Triclinic Ag2ZnSiS2TeSe from first principles

This crystal was modelled from Cu2ZnSiS2Te2 (C2) by replacing Cu by Ag, then replacing 50% of the Te by Se in an ordered pattern.

The geometry is from HSE06 (our DFT code, 420 eV cutoff). Single-point runs followed with G0W0@PBEsol (VASP).

Computing times, on virtual CPUs of a shared AMD EPYC server
Method | k-points | One run
HSE06 (our DFT code) | 5×5×5 | 90 s on 4 CPUs
r2SCAN (our DFT code) | 5×5×5 | 2.4 min on 1 CPU
mBJ (VASP) | 5×5×5 | not given
TASK (GPAW) | 5×5×5 | not given
revM11 (VASP) | 3×3×3 | not given
G0W0@PBEsol (VASP) | 3×3×3 | not given
evGW@r2SCAN (VASP) | 2×2×2 | not given
One run is the wall time to compute the 8-atom cell from scratch, at fixed geometry with those k-points, plus any analysis of its bands, orbitals and charges, which differs between methods.

The G0W0@PBEsol k-mesh misses a band edge, which was reached by a step of 0.45 eV along the r2SCAN bands. Spin-orbit coupling is left out of the properties listed below, though the crystal holds Te. The formation energy's elemental references include the S8 molecule.

The crystal is triclinic (P1). Its primitive cell in POSCAR format:
Ag2ZnSiS2TeSe
1.0
-2.8024 -6.7715 0.2363
2.7543 -6.749 0.3042
0.071 2.4138 4.9913
Si S Ag Zn Se Te
1 2 2 1 1 1
Direct
0.9807 0.0273 0.5118
0.8691 0.3414 0.374
0.6661 0.1426 0.6382
0.2653 0.2227 0.293
0.7243 0.766 0.6942
0.5149 0.491 0.9969
0.3427 0.8863 0.8457
0.1109 0.6488 0.1461

At 0 K, HSE06 finds no imaginary vibration at the zone centre. Its HSE06 energy of mixing from Ag2ZnSiS2Te2 and Ag2ZnSiS2Se2 in the C2 structure is +5 meV/atom.

Method | Band gap (eV) | Formation energy (eV/atom) | Volume per atom (Å³)
HSE06 | 1.56 | −0.464 | 23.89
G0W0@PBEsol | 1.37 | n/a | n/a

In HSE06 the gap is indirect. evGW@r2SCAN tends to overestimate gaps. The self-consistent evGW@r2SCAN in the program VASP gives a band gap of 1.83 eV. revM11 typically makes a semiconductor's gap 4.3 eV too wide. The hybrid revM11 in the program VASP disagrees on the band gap, giving 6.17 eV. LDA in the program GPAW disagrees on the band gap, giving 0.37 eV.